Relaxed structures: GaAl2C

In GaAl2C, every Ga atom was replaced by Cd or In. Each began in the structure of GaAl2C, and the atoms and the lattice relaxed within its symmetry.

GaAl2C (P63/mmc), relaxed in PBEsol (GPAW):
{"group": "P6_3/mmc", "cell": {"a": 3.062, "c": 13.246}, "sites": [["Al", "4f", "1/3", "2/3", 0.5788], ["C", "2a", 0, 0, 0], ["Ga", "2c", "1/3", "2/3", 0.25]]}

GaAl2C (P63/mmc), relaxed in AM05 (VASP):
{"group": "P6_3/mmc", "cell": {"a": 3.051, "c": 13.192}, "sites": [["Al", "4f", "1/3", "2/3", 0.5789], ["C", "2a", 0, 0, 0], ["Ga", "2c", "1/3", "2/3", 0.25]]}

GaAl2C (P63/mmc), relaxed in rMS-RPBEl (VASP):
{"group": "P6_3/mmc", "cell": {"a": 3.072, "c": 13.288}, "sites": [["Al", "4f", "1/3", "2/3", 0.5787], ["C", "2a", 0, 0, 0], ["Ga", "2c", "1/3", "2/3", 0.25]]}

GaAl2C (P63/mmc), relaxed in r2SCAN+D4 (VASP):
{"group": "P6_3/mmc", "cell": {"a": 3.04, "c": 13.148}, "sites": [["Al", "4f", "1/3", "2/3", 0.5786], ["C", "2a", 0, 0, 0], ["Ga", "2c", "1/3", "2/3", 0.25]]}

GaAl2C (P63/mmc), relaxed in vdW-DF-C09 (SIESTA):
{"group": "P6_3/mmc", "cell": {"a": 3.081, "c": 13.261}, "sites": [["Al", "4f", "1/3", "2/3", 0.5795], ["C", "2a", 0, 0, 0], ["Ga", "2c", "1/3", "2/3", 0.25]]}

CdAl2C (P63/mmc), relaxed in PBEsol (GPAW):
{"group": "P6_3/mmc", "cell": {"a": 3.086, "c": 13.852}, "sites": [["Al", "4f", "1/3", "2/3", 0.5752], ["C", "2a", 0, 0, 0], ["Cd", "2c", "1/3", "2/3", 0.25]]}

CdAl2C (P63/mmc), relaxed in AM05 (VASP):
{"group": "P6_3/mmc", "cell": {"a": 3.081, "c": 13.887}, "sites": [["Al", "4f", "1/3", "2/3", 0.5747], ["C", "2a", 0, 0, 0], ["Cd", "2c", "1/3", "2/3", 0.25]]}

CdAl2C (P63/mmc), relaxed in rMS-RPBEl (VASP):
{"group": "P6_3/mmc", "cell": {"a": 3.101, "c": 14.026}, "sites": [["Al", "4f", "1/3", "2/3", 0.5744], ["C", "2a", 0, 0, 0], ["Cd", "2c", "1/3", "2/3", 0.25]]}

CdAl2C (P63/mmc), relaxed in r2SCAN+D4 (VASP):
{"group": "P6_3/mmc", "cell": {"a": 3.072, "c": 13.935}, "sites": [["Al", "4f", "1/3", "2/3", 0.574], ["C", "2a", 0, 0, 0], ["Cd", "2c", "1/3", "2/3", 0.25]]}

InAl2C (P63/mmc), relaxed in AM05 (VASP):
{"group": "P6_3/mmc", "cell": {"a": 3.12, "c": 13.893}, "sites": [["Al", "4f", "1/3", "2/3", 0.5742], ["C", "2a", 0, 0, 0], ["In", "2c", "1/3", "2/3", 0.25]]}

InAl2C (P63/mmc), relaxed in rMS-RPBEl (VASP):
{"group": "P6_3/mmc", "cell": {"a": 3.14, "c": 14.025}, "sites": [["Al", "4f", "1/3", "2/3", 0.574], ["C", "2a", 0, 0, 0], ["In", "2c", "1/3", "2/3", 0.25]]}

InAl2C (P63/mmc), relaxed in r2SCAN+D4 (VASP):
{"group": "P6_3/mmc", "cell": {"a": 3.115, "c": 13.879}, "sites": [["Al", "4f", "1/3", "2/3", 0.5739], ["C", "2a", 0, 0, 0], ["In", "2c", "1/3", "2/3", 0.25]]}

InAl2C (P63/mmc), relaxed in vdW-DF-C09 (SIESTA):
{"group": "P6_3/mmc", "cell": {"a": 3.146, "c": 13.982}, "sites": [["Al", "4f", "1/3", "2/3", 0.5748], ["C", "2a", 0, 0, 0], ["In", "2c", "1/3", "2/3", 0.25]]}

CdAl2C (P63/mmc), held on the lattice of GaAl2C, relaxed in r2SCAN (VASP):
{"group": "P6_3/mmc", "cell": {"a": 3.051, "c": 13.207}, "sites": [["Al", "4f", "1/3", "2/3", 0.5766], ["C", "2a", 0, 0, 0], ["Cd", "2c", "1/3", "2/3", 0.25]]}

CdAl2C (P63/mmc), held on the lattice of GaAl2C, relaxed in PBEsol (GPAW):
{"group": "P6_3/mmc", "cell": {"a": 3.062, "c": 13.246}, "sites": [["Al", "4f", "1/3", "2/3", 0.5774], ["C", "2a", 0, 0, 0], ["Cd", "2c", "1/3", "2/3", 0.25]]}

CdAl2C (P63/mmc), held on the lattice of GaAl2C, relaxed in AM05 (VASP):
{"group": "P6_3/mmc", "cell": {"a": 3.051, "c": 13.191}, "sites": [["Al", "4f", "1/3", "2/3", 0.5772], ["C", "2a", 0, 0, 0], ["Cd", "2c", "1/3", "2/3", 0.25]]}

CdAl2C (P63/mmc), held on the lattice of GaAl2C, relaxed in rMS-RPBEl (VASP):
{"group": "P6_3/mmc", "cell": {"a": 3.072, "c": 13.288}, "sites": [["Al", "4f", "1/3", "2/3", 0.5771], ["C", "2a", 0, 0, 0], ["Cd", "2c", "1/3", "2/3", 0.25]]}

CdAl2C (P63/mmc), held on the lattice of GaAl2C, relaxed in r2SCAN+D4 (VASP):
{"group": "P6_3/mmc", "cell": {"a": 3.04, "c": 13.149}, "sites": [["Al", "4f", "1/3", "2/3", 0.5768], ["C", "2a", 0, 0, 0], ["Cd", "2c", "1/3", "2/3", 0.25]]}
